Relaxed structures: ScN

In ScN, one Sc atom in 16 was replaced by Ti, Zr or Pb. All runs used one cell of 32 atoms, in which the atoms and the lattice relaxed.

Ti substituting for Sc in ScN (Fm-3m), 1 in 16, relaxed in r2SCAN (VASP):
{"group": "Im-3m", "cell": {"a": 8.977}, "sites": [["N", "8c", 0.25, 0.25, 0.25], ["N", "12d", 0, 0.25, 0.5], ["N", "12e", 0, 0, 0.2415], ["Sc", "6b", 0, 0, 0.5], ["Sc", "24h", 0, 0.2496, 0.2496], ["Ti", "2a", 0, 0, 0]]}

Ti substituting for Sc in ScN (Fm-3m), 1 in 16, relaxed in PBEsol (Quantum ESPRESSO):
{"group": "Im-3m", "cell": {"a": 8.888}, "sites": [["N", "8c", 0.25, 0.25, 0.25], ["N", "12d", 0, 0.25, 0.5], ["N", "12e", 0, 0, 0.2418], ["Sc", "6b", 0, 0, 0.5], ["Sc", "24h", 0, 0.2496, 0.2496], ["Ti", "2a", 0, 0, 0]]}

Zr substituting for Sc in ScN (Fm-3m), 1 in 16, relaxed in r2SCAN (VASP):
{"group": "Im-3m", "cell": {"a": 9.027}, "sites": [["N", "8c", 0.25, 0.25, 0.25], ["N", "12d", 0, 0.25, 0.5], ["N", "12e", 0, 0, 0.248], ["Sc", "6b", 0, 0, 0.5], ["Sc", "24h", 0, 0.2513, 0.2513], ["Zr", "2a", 0, 0, 0]]}

Pb substituting for Sc in ScN (Fm-3m), 1 in 16, relaxed in r2SCAN (VASP):
{"group": "Im-3m", "cell": {"a": 9.062}, "sites": [["N", "8c", 0.25, 0.25, 0.25], ["N", "12d", 0, 0.25, 0.5], ["N", "12e", 0, 0, 0.2567], ["Pb", "2a", 0, 0, 0], ["Sc", "6b", 0, 0, 0.5], ["Sc", "24h", 0, 0.2521, 0.2521]]}

Pb substituting for Sc in ScN (Fm-3m), 1 in 16, relaxed in PBEsol (Quantum ESPRESSO):
{"group": "Im-3m", "cell": {"a": 8.975}, "sites": [["N", "8c", 0.25, 0.25, 0.25], ["N", "12d", 0, 0.25, 0.5], ["N", "12e", 0, 0, 0.2571], ["Pb", "2a", 0, 0, 0], ["Sc", "6b", 0, 0, 0.5], ["Sc", "24h", 0, 0.2521, 0.2521]]}
